Relaxed structures: As

Sheets with different numbers of (010) layers were taken from layered As, stacked as in the bulk. Each sheet stands free in vacuum, and its atoms and in-plane lattice relaxed.

As (Cmce), relaxed in optB88-vdW (CP2K):
{"group": "Cmce", "cell": {"a": 3.746, "b": 11.34, "c": 4.699}, "sites": [["As", "8f", 0, 0.108, 0.9321]]}

A sheet of As (Cmce), 1 layer, relaxed in optB88-vdW (CP2K):
4
Lattice="3.7284 0 0 0 4.7468 0 0 0 15.4533" pbc="T T F"
As 0 0.331 6.512
As 1.864 2.043 6.512
As 1.864 2.704 8.941
As 0 4.416 8.941

A sheet of As (Cmce), 2 layers, relaxed in optB88-vdW (CP2K):
8
Lattice="3.7403 0 0 0 4.717 0 0 0 20.9673" pbc="T T F"
As 0 0.325 6.435
As 1.87 2.034 6.435
As 1.87 2.681 8.874
As 0 4.394 8.874
As 1.87 0.323 12.093
As 0 2.036 12.093
As 0 2.683 14.532
As 1.87 4.392 14.532

A sheet of As (Cmce), 3 layers, relaxed in optB88-vdW (CP2K):
12
Lattice="3.7452 0 0 0 4.705 0 0 0 26.4812" pbc="T T F"
As 0 0.322 6.355
As 1.873 2.03 6.355
As 1.873 2.673 8.795
As 0 4.385 8.795
As 1.873 0.321 12.017
As 0 2.032 12.017
As 0 2.673 14.464
As 1.873 4.384 14.464
As 0 0.32 17.686
As 1.873 2.032 17.686
As 1.873 2.675 20.126
As 0 4.383 20.126

A sheet of As (Cmce), 5 layers, relaxed in optB88-vdW (CP2K):
20
Lattice="3.7485 0 0 0 4.6957 0 0 0 37.5091" pbc="T T F"
As 0 0.32 6.191
As 1.874 2.028 6.191
As 1.874 2.666 8.632
As 0 4.378 8.632
As 1.874 0.319 11.857
As 0 2.029 11.857
As 0 2.666 14.304
As 1.874 4.377 14.304
As 0 0.319 17.531
As 1.874 2.029 17.531
As 1.874 2.666 19.979
As 0 4.377 19.979
As 1.874 0.319 23.205
As 0 2.029 23.205
As 0 2.667 25.652
As 1.874 4.377 25.652
As 0 0.318 28.877
As 1.874 2.03 28.877
As 1.874 2.668 31.318
As 0 4.375 31.318
